Relaxed structures: Nb3Ir

In Nb3Ir, every Ir atom was replaced by Al, Co or Au. Each began in the structure of Nb3Ir, and the atoms and the lattice relaxed within its symmetry.

Nb3Al (Pm-3n), relaxed in PBEsol (VASP):
{"group": "Pm-3n", "cell": {"a": 5.14}, "sites": [["Al", "2a", 0, 0, 0], ["Nb", "6c", 0, 0.5, 0.25]]}

Nb3Au (Pm-3n), relaxed in PBEsol (VASP):
{"group": "Pm-3n", "cell": {"a": 5.169}, "sites": [["Au", "2a", 0, 0, 0], ["Nb", "6c", 0, 0.5, 0.25]]}

Nb3Au (Pm-3n), held on the lattice of Nb3Ir, relaxed in PBEsol (VASP):
{"group": "Pm-3n", "cell": {"a": 5.107}, "sites": [["Au", "2a", 0, 0, 0], ["Nb", "6c", 0, 0.5, 0.25]]}
